Orthorhombic TiTaCo5Pt from first principles

This crystal was modelled from TiNbCo5Al (Pmm2; itself made from TiCo3 by substitution) by replacing Al by Pt, then replacing Nb by Ta.

Method
We optimised the atoms and lattice with plane-wave r2SCAN, keeping the symmetry. For comparison we relaxed it with the hybrid HSEsol, PBEsol and the machine-learned potential PET-OMat-S.

Computing times, on virtual CPUs of a shared AMD EPYC server
Method | k-points | One run
r2SCAN | 10×10×5 | 3.1 min on 1 CPU
PBEsol | 10×10×5 | 2 min on 1 CPU
r2SCAN (second run) | 10×10×5 | 2 min on 1 CPU
HSEsol | 8×8×4 | 2.6 min on 4 CPUs
PET-OMat-S | n/a | under 1 s on 1 CPU
One run is the wall time to compute the 8-atom cell from scratch, at fixed geometry with those k-points, plus any analysis of its bands, orbitals and charges, which differs between methods.

The properties listed below are for a state with no moment on Co. HSEsol tends to make a metal's bands too wide and its moments too large, so a GGA is often nearer to measurement. HSEsol is HSE06's screened hybrid on PBEsol in place of PBE. The density of states is a broadened average over interpolated bands, and can be 20% or more from the value at the Fermi level itself. A review of the runs doubts the density of states from PBEsol, as the average over energy may be far from the value at the Fermi level itself, and can even change the other way.

Properties
Property | Method and value
Formation energy (eV/atom) | r2SCAN gives −0.235, PBEsol gives −0.395, PET-OMat-S gives −0.367
Volume per atom (Å³) | r2SCAN gives 12.06, HSEsol gives 11.64, PBEsol gives 11.92, PET-OMat-S gives 12.40
Bulk modulus (GPa) | r2SCAN gives 258, PBEsol gives 262, PET-OMat-S gives 198
Density of states at E_F (states/eV per atom) | r2SCAN gives 0.66, HSEsol gives 0.34, PBEsol gives 0.94
Shear modulus (GPa) | r2SCAN gives 149, PBEsol gives 148, PET-OMat-S gives 116
Debye temperature from elasticity (K) | r2SCAN gives 501, PBEsol gives 498, PET-OMat-S gives 443

It has no band gap in r2SCAN, and the states at the Fermi level are mainly Co d. It has none in HSEsol either.

Stability
At 0 K, PBEsol finds no imaginary vibration at the zone centre.

Structure
The crystal is orthorhombic (Pmm2). Its primitive cell in POSCAR format:
TiTaCo5Pt
1.0
3.6592 0 0
0 3.6069 0
0 0 7.3079
Pt Ti Co Ta
1 1 5 1
Direct
0.5 0 0.2546
0 0 0.5131
0 0.5 0.2517
0.5 0.5 0.992
0.5 0 0.7468
0 0.5 0.7466
0.5 0.5 0.5083
0 0 0.9869